Relaxed structures: Hf3Ni2Si4

Films of Hf3Ni2Si4 were cut with (010) or (110) faces. Each has the bulk's composition, and bare surfaces. Indices refer to the conventional cell of the ordered crystal (C2/m). The in-plane lattice was held at the bulk's, and all atoms relaxed.

The (010) surface of Hf3Ni2Si4 (C2/m), 7.8 Å film, relaxed in r2SCAN:
36
Lattice="7.5944 0.0186 0 -3.1404 9.0225 0 0 0 18.8523" pbc="T T F"
Si 3.255 3.659 6.319
Si 1.198 5.382 6.319
Si -0.171 2.064 6.414
Si 4.625 6.977 6.414
Hf 4.823 1.25 6.558
Ni 2.108 1.607 6.578
Ni 2.346 7.434 6.578
Hf -0.369 7.791 6.558
Hf -1.57 4.511 6.759
Hf 0 0 8.419
Ni 3.994 2.955 8.432
Hf 1.195 3.361 8.406
Hf 3.259 5.68 8.406
Ni 0.46 6.086 8.432
Si 2.837 0.809 8.47
Si 6.212 2.521 8.465
Si -1.758 6.52 8.465
Si 1.617 8.232 8.47
Hf 4.829 1.169 10.446
Ni 2.03 1.575 10.42
Si -0.188 2.009 10.387
Si 3.187 3.721 10.383
Hf -1.57 4.511 10.433
Si 1.267 5.32 10.383
Si 4.642 7.032 10.387
Ni 2.424 7.466 10.42
Hf -0.375 7.872 10.446
Hf 0 0 12.094
Ni 3.916 2.923 12.274
Hf 1.201 3.28 12.294
Hf 3.253 5.761 12.294
Ni 0.538 6.118 12.274
Si 6.196 2.466 12.439
Si -1.742 6.575 12.439
Si 2.769 0.871 12.533
Si 1.685 8.17 12.533

The (010) surface of Hf3Ni2Si4 (C2/m), 7.8 Å film, relaxed in PBEsol:
36
Lattice="7.5741 -0.0032 0 -3.1578 8.9659 0 0 0 18.8523" pbc="T T F"
Si 3.243 3.631 6.329
Si 1.173 5.331 6.329
Si -0.169 2.055 6.406
Si 4.585 6.908 6.406
Hf 4.805 1.225 6.561
Ni 2.093 1.577 6.571
Ni 2.323 7.385 6.571
Hf -0.389 7.738 6.561
Hf -1.579 4.483 6.765
Hf 0 0 8.427
Ni 3.984 2.934 8.432
Hf 1.19 3.328 8.412
Hf 3.227 5.634 8.412
Ni 0.432 6.028 8.432
Si 2.825 0.798 8.471
Si 6.192 2.481 8.462
Si -1.775 6.482 8.462
Si 1.592 8.165 8.471
Hf 4.806 1.151 10.44
Ni 2.011 1.545 10.42
Si -0.197 1.999 10.39
Si 3.17 3.682 10.381
Hf -1.579 4.483 10.425
Si 1.246 5.281 10.381
Si 4.613 6.964 10.39
Ni 2.405 7.417 10.42
Hf -0.389 7.811 10.44
Hf 0 0 12.087
Ni 3.902 2.903 12.282
Hf 1.19 3.255 12.291
Hf 3.227 5.708 12.291
Ni 0.514 6.06 12.282
Si 6.164 2.425 12.446
Si -1.748 6.538 12.446
Si 2.752 0.848 12.523
Si 1.664 8.114 12.523

The (110) surface of Hf3Ni2Si4 (C2/m), 10.7 Å film, relaxed in r2SCAN:
27
Lattice="7.5944 0.017 0 -1.5702 4.9159 0 0 0 22.8025" pbc="T T F"
Hf 4.781 0.328 6.693
Si -0.263 1.082 6.77
Ni 2.005 0.738 6.861
Si 3.251 2.627 7.278
Hf 5.971 3.394 7.953
Si 1.242 3.991 8.026
Si 6.198 0.789 8.866
Ni 3.995 1.212 8.984
Hf 1.183 1.449 9.163
Hf 3.247 3.654 10.048
Ni 0.429 3.94 10.173
Si 5.857 4.403 10.421
Si 3.154 1.001 11.061
Hf 6.017 1.802 11.401
Si 1.286 2.586 11.742
Si 4.607 4.118 12.382
Ni 2.441 4.564 12.63
Hf -0.378 4.849 12.754
Hf 3.257 2.138 13.64
Ni 0.445 2.375 13.819
Si 5.836 2.815 13.937
Hf 6.063 0.21 14.85
Si 1.628 4.512 14.777
Si 1.189 0.96 15.525
Ni 2.435 2.85 15.941
Si 4.703 2.505 16.032
Hf -0.341 3.26 16.109

The (110) surface of Hf3Ni2Si4 (C2/m), 10.7 Å film, relaxed in PBEsol:
27
Lattice="7.5741 -0.003 0 -1.5789 4.8889 0 0 0 22.8025" pbc="T T F"
Hf 4.776 0.339 6.7
Si -0.247 1.114 6.784
Ni 2.012 0.744 6.873
Si 3.257 2.625 7.288
Hf 5.953 3.376 7.956
Si 1.23 3.958 8.025
Si 6.183 0.785 8.87
Ni 3.982 1.208 8.986
Hf 1.186 1.439 9.173
Hf 3.226 3.631 10.05
Ni 0.417 3.91 10.169
Si 5.831 4.361 10.423
Si 3.147 0.986 11.061
Hf 5.996 1.775 11.401
Si 1.271 2.567 11.741
Si 4.583 4.078 12.379
Ni 2.423 4.532 12.633
Hf -0.386 4.811 12.753
Hf 3.232 2.114 13.63
Ni 0.437 2.345 13.816
Si 5.81 2.765 13.932
Hf 6.04 0.174 14.846
Si 1.61 4.484 14.777
Si 1.162 0.928 15.515
Ni 2.407 2.809 15.929
Si 4.666 2.439 16.018
Hf -0.357 3.214 16.102
